Crystal record: AgAu4Sn (F-43m)

This crystal was derived from AgCu4Sn (F-43m) by replacing Cu by Au.

How was it computed?
Structure relaxed by PBEsol in the program VASP. Also run on that structure: the hybrid HSE06 (VASP). Relaxed separately: the machine-learned potential SevenNet-l3i5 and r2SCAN (VASP).

Computing times, on virtual CPUs of a shared AMD EPYC server
Method | k-points | One run
PBEsol (VASP) | 9×9×9 | 90 s on 1 CPU
r2SCAN (VASP) | 9×9×9 | 3.8 min on 2 CPUs
rMS-RPBEl (VASP) | 9×9×9 | 3.6 min on 2 CPUs
HSE06 (VASP) | 8×8×8 | 32 min on 16 CPUs
HSE12s (VASP) | 8×8×8 | 42 min on 16 CPUs
SevenNet-l3i5 | n/a | under 1 s on 1 CPU
One run is the wall time to compute the 6-atom cell from scratch, at fixed geometry with those k-points, plus any analysis of its bands, orbitals and charges, which differs between methods. HSE06 (VASP) takes its exact exchange from every second k-point along each axis. HSE12s (VASP) takes its exact exchange from every second k-point along each axis.

A machine-learned potential finds that this structure, once disturbed, distorts and gains at least 66 meV per atom. PBEsol: This metal's shear constants change too much with the k-mesh or smearing to give. HSE06 tends to make a metal's bands too wide and its moments too large, so a GGA is often nearer to measurement. The density of states is a broadened average over interpolated bands, and can be 20% or more from the value at the Fermi level itself.

Where are the atoms?
data_AgAu4Sn
_symmetry_space_group_name_H-M 'F-43m'
_symmetry_Int_Tables_number 216
_cell_length_a 7.717
_cell_length_b 7.717
_cell_length_c 7.717
_cell_angle_alpha 90
_cell_angle_beta 90
_cell_angle_gamma 90
loop_
_atom_site_label
_atom_site_fract_x
_atom_site_fract_y
_atom_site_fract_z
Au1 0.1253 0.1253 0.6253
Ag1 0 0 0
Sn1 0.25 0.25 0.25

What does the calculation predict?
Property | PBEsol | HSE06 | SevenNet-l3i5 | r2SCAN
Formation energy (eV/atom) | 0.035 | n/a | −0.001 | n/a
Volume per atom (Å³) | 19.15 | n/a | 20.50 | 19.80
Bulk modulus (GPa) | 123 | n/a | n/a | n/a
Density of states at E_F (states/eV per atom) | 0.56 | 0.41 | n/a | 0.52
Highest phonon at Γ (cm⁻¹) | 228 | n/a | 204 | 216

It has no band gap in PBEsol. It has none in HSE06 or HSE12s either.

What is known of its stability?
At 0 K, PBEsol finds it unstable, with imaginary vibration at the zone centre (down to 55i cm⁻¹). In PBEsol it is unstable against its elements.